Relaxed structures: KNbCl6

Biaxial strain was applied to KNbCl6 in the (001) plane. Positive strain is tensile. The atoms and the rest of the lattice relaxed, so that the only stress is the imposed one.

KNbCl6 (started in F-43m), unstable to distortion according to a learned potential, relaxed in LDA (SIESTA):
{"group": "I-4m2", "cell": {"a": 6.718, "c": 9.496}, "sites": [["Cl", "4f", 0, 0.5, 0.5028], ["Cl", "8h", 0.2471, 0.2529, 0.75], ["K", "2b", 0, 0, 0.5], ["Nb", "2d", 0, 0.5, 0.75]]}

KNbCl6 (F-43m), +0.8% biaxial strain in the (001) plane, relaxed in PBE+D3(BJ) (VASP):
{"group": "I-4m2", "cell": {"a": 6.995, "c": 9.694}, "sites": [["Cl", "4f", 0, 0.5, 0.5062], ["Cl", "8h", 0.2394, 0.2606, 0.75], ["K", "2b", 0, 0, 0.5], ["Nb", "2d", 0, 0.5, 0.75]]}

KNbCl6 (F-43m), +0.8% biaxial strain in the (001) plane, relaxed in LDA (SIESTA):
{"group": "I-4m2", "cell": {"a": 6.772, "c": 9.389}, "sites": [["Cl", "4f", 0, 0.5, 0.5003], ["Cl", "8h", 0.2453, 0.2547, 0.75], ["K", "2b", 0, 0, 0.5], ["Nb", "2d", 0, 0.5, 0.75]]}

KNbCl6 (F-43m), +1.6% biaxial strain in the (001) plane, relaxed in PBE+D3(BJ) (VASP):
{"group": "I-4m2", "cell": {"a": 7.05, "c": 9.581}, "sites": [["Cl", "4f", 0, 0.5, 0.5036], ["Cl", "8h", 0.2377, 0.2623, 0.75], ["K", "2b", 0, 0, 0.5], ["Nb", "2d", 0, 0.5, 0.75]]}

KNbCl6 (F-43m), +1.6% biaxial strain in the (001) plane, relaxed in LDA (SIESTA):
{"group": "I-4m2", "cell": {"a": 6.826, "c": 9.279}, "sites": [["Cl", "4f", 0, 0.5, 0.0024], ["Cl", "8h", 0.2436, 0.2564, 0.75], ["K", "2b", 0, 0, 0.5], ["Nb", "2d", 0, 0.5, 0.75]]}

KNbCl6 (F-43m), +2.4% biaxial strain in the (001) plane, relaxed in PBE+D3(BJ) (VASP):
{"group": "I-4m2", "cell": {"a": 7.106, "c": 9.458}, "sites": [["Cl", "4f", 0, 0.5, 0.5007], ["Cl", "8h", 0.236, 0.264, 0.75], ["K", "2b", 0, 0, 0.5], ["Nb", "2d", 0, 0.5, 0.75]]}

KNbCl6 (F-43m), +2.4% biaxial strain in the (001) plane, relaxed in LDA (SIESTA):
{"group": "I-4m2", "cell": {"a": 6.88, "c": 9.17}, "sites": [["Cl", "4f", 0, 0.5, 0.0051], ["Cl", "8h", 0.2419, 0.2581, 0.75], ["K", "2b", 0, 0, 0.5], ["Nb", "2d", 0, 0.5, 0.75]]}

KNbCl6 (F-43m), +2.4% biaxial strain in the (001) plane, other dimensions held, relaxed in PBE+D3(BJ) (VASP):
{"group": "I-4m2", "cell": {"a": 7.106, "c": 9.795}, "sites": [["Cl", "4f", 0, 0.5, 0.5084], ["Cl", "8h", 0.236, 0.264, 0.75], ["K", "2b", 0, 0, 0.5], ["Nb", "2d", 0, 0.5, 0.75]]}

KNbCl6 (F-43m), +2.4% biaxial strain in the (001) plane, other dimensions held, relaxed in LDA (SIESTA):
{"group": "I-4m2", "cell": {"a": 6.88, "c": 9.495}, "sites": [["Cl", "4f", 0, 0.5, 0.5027], ["Cl", "8h", 0.2419, 0.2581, 0.75], ["K", "2b", 0, 0, 0.5], ["Nb", "2d", 0, 0.5, 0.75]]}
